Relaxed structures: MgSiN2

Hydrostatic pressure was applied to MgSiN2. The atoms and the lattice relaxed at each pressure.

MgSiN2 (Pna21), relaxed in LAK (VASP):
{"group": "Pna2_1", "cell": {"a": 5.281, "b": 6.442, "c": 4.993}, "sites": [["Mg", "4a", 0.0852, 0.1229, 0.0013], ["N", "4a", 0.0491, 0.5955, 0.3599], ["N", "4a", 0.1097, 0.1553, 0.423], ["Si", "4a", 0.0701, 0.6254, 0.0129]]}

MgSiN2 (Pna21), at 2 GPa, relaxed in HSE06 (VASP):
{"group": "Pna2_1", "cell": {"a": 5.244, "b": 6.425, "c": 4.959}, "sites": [["Mg", "4a", 0.0841, 0.1228, 0.0008], ["N", "4a", 0.0484, 0.5955, 0.3602], ["N", "4a", 0.109, 0.1555, 0.4233], ["Si", "4a", 0.0703, 0.6255, 0.0128]]}

MgSiN2 (Pna21), at 2 GPa, relaxed in PBEsol (VASP):
{"group": "Pna2_1", "cell": {"a": 5.256, "b": 6.452, "c": 4.973}, "sites": [["Mg", "4a", 0.0836, 0.1227, 0.0009], ["N", "4a", 0.0487, 0.5961, 0.3609], ["N", "4a", 0.1081, 0.155, 0.4226], ["Si", "4a", 0.0706, 0.6255, 0.0127]]}

MgSiN2 (Pna21), at 2 GPa, relaxed in r2SCAN (VASP):
{"group": "Pna2_1", "cell": {"a": 5.25, "b": 6.429, "c": 4.962}, "sites": [["Mg", "4a", 0.0841, 0.1228, 0.0006], ["N", "4a", 0.0488, 0.5958, 0.3607], ["N", "4a", 0.1086, 0.1552, 0.4229], ["Si", "4a", 0.0705, 0.6255, 0.0129]]}

MgSiN2 (Pna21), at 4 GPa, relaxed in HSE06 (VASP):
{"group": "Pna2_1", "cell": {"a": 5.225, "b": 6.409, "c": 4.94}, "sites": [["Mg", "4a", 0.0837, 0.1227, 0.0007], ["N", "4a", 0.0486, 0.5958, 0.3607], ["N", "4a", 0.1084, 0.1553, 0.423], ["Si", "4a", 0.0705, 0.6255, 0.0127]]}

MgSiN2 (Pna21), at 4 GPa, relaxed in PBEsol (VASP):
{"group": "Pna2_1", "cell": {"a": 5.236, "b": 6.434, "c": 4.953}, "sites": [["Mg", "4a", 0.0831, 0.1227, 0.0008], ["N", "4a", 0.0488, 0.5964, 0.3614], ["N", "4a", 0.1075, 0.1547, 0.4223], ["Si", "4a", 0.0708, 0.6255, 0.0126]]}

MgSiN2 (Pna21), at 4 GPa, relaxed in r2SCAN (VASP):
{"group": "Pna2_1", "cell": {"a": 5.231, "b": 6.412, "c": 4.943}, "sites": [["Mg", "4a", 0.0837, 0.1227, 0.0005], ["N", "4a", 0.049, 0.5961, 0.3612], ["N", "4a", 0.1081, 0.1549, 0.4226], ["Si", "4a", 0.0707, 0.6255, 0.0129]]}

MgSiN2 (Pna21), at 6 GPa, relaxed in HSE06 (VASP):
{"group": "Pna2_1", "cell": {"a": 5.208, "b": 6.393, "c": 4.922}, "sites": [["Mg", "4a", 0.0833, 0.1227, 0.0006], ["N", "4a", 0.0488, 0.5961, 0.3612], ["N", "4a", 0.1079, 0.155, 0.4226], ["Si", "4a", 0.0708, 0.6255, 0.0127]]}

MgSiN2 (Pna21), at 6 GPa, relaxed in PBEsol (VASP):
{"group": "Pna2_1", "cell": {"a": 5.217, "b": 6.418, "c": 4.934}, "sites": [["Mg", "4a", 0.0826, 0.1227, 0.0007], ["N", "4a", 0.049, 0.5966, 0.362], ["N", "4a", 0.1069, 0.1545, 0.4219], ["Si", "4a", 0.0711, 0.6255, 0.0125]]}

MgSiN2 (Pna21), at 6 GPa, relaxed in r2SCAN (VASP):
{"group": "Pna2_1", "cell": {"a": 5.213, "b": 6.396, "c": 4.925}, "sites": [["Mg", "4a", 0.0833, 0.1227, 0.0004], ["N", "4a", 0.0492, 0.5963, 0.3617], ["N", "4a", 0.1075, 0.1547, 0.4222], ["Si", "4a", 0.071, 0.6255, 0.0128]]}

MgSiN2 (Pna21), at 6 GPa, relaxed in LAK (VASP):
{"group": "Pna2_1", "cell": {"a": 5.226, "b": 6.388, "c": 4.938}, "sites": [["Mg", "4a", 0.0841, 0.1228, 0.0011], ["N", "4a", 0.0497, 0.5964, 0.3612], ["N", "4a", 0.1082, 0.1546, 0.4221], ["Si", "4a", 0.0708, 0.6254, 0.0127]]}
